Computed properties of Ga2AlAs3 (P31m)

This crystal was built from Ga2AlN3 (P31m; itself made from GaN by substitution) by replacing N by As.

Structure relaxed by r2SCAN in our DFT code. Also run on that structure: the hybrid HSE06 (our DFT code). Relaxed separately: PBEsol (our DFT code).

Computing times, on virtual CPUs of a shared AMD EPYC server
Method | k-points | One run
r2SCAN (our DFT code) | 4×4×4 | 51 s on 1 CPU
PBEsol (our DFT code) | 4×4×4 | 28 s on 1 CPU
r2SCAN+D3(BJ) (VASP) | 4×4×4 | not given
MN15-L (VASP) | 4×4×4 | not given
HISS (our DFT code) | 3×3×2 | 1.7 min on 1 CPU
HSE06 (our DFT code) | 3×3×2 | 97 s on 1 CPU
One run is the wall time to compute the 12-atom cell from scratch, at fixed geometry with those k-points, plus any analysis of its bands, orbitals and charges, which differs between methods.

For the thermal conductivity, force constants were fitted to randomly displaced supercells, with k-meshes of their own, for the phonons' Boltzmann equation with three-phonon, four-phonon and isotope scattering. The crystal is perfect, ordered and at its 0 K volume, and conduction and scattering by electrons are left out. With r2SCAN or PBEsol, half of about 90 measured crystals came within a fifth and nine in ten within a factor of 2, not counting the softest and most anharmonic, for which no value is given. A random alloy can conduct several times less than an ordered one, and tens of times less if its masses differ widely. A learned potential lacks long-range dipole forces, and is typically 10 to 25% from DFT.

Property | r2SCAN | HSE06 | PBEsol
Band gap (eV) | 1.15 | 1.52 | 0.65
Formation energy (eV/atom) | −0.505 | n/a | −0.345
Volume per atom (Å³) | 22.80 | n/a | 22.71
Mean lattice thermal conductivity at 300 K (W/(m K)) | 32.9 | n/a | n/a

In r2SCAN the gap is direct; the valence edge is mainly As p; the conduction edge is mainly Ga s and As s.

At 0 K, r2SCAN finds no imaginary vibration at the zone centre.

The crystal is trigonal (P31m). Its primitive cell in extended XYZ format, in Å:
12
Lattice="6.9246 0 0 -3.4623 5.9969 0 0 0 6.5888" pbc="T T T"
As -2.309 3.999 5.764
As 0 0 2.469
As 1.153 1.998 5.764
As 0 3.998 2.464
As 4.618 0 5.764
As 3.462 1.999 2.464
Al 0 3.998 6.586
Al 3.462 1.999 6.586
Ga -2.308 3.998 3.302
Ga 0 0 0.002
Ga 1.154 1.999 3.302
Ga 4.617 0 3.302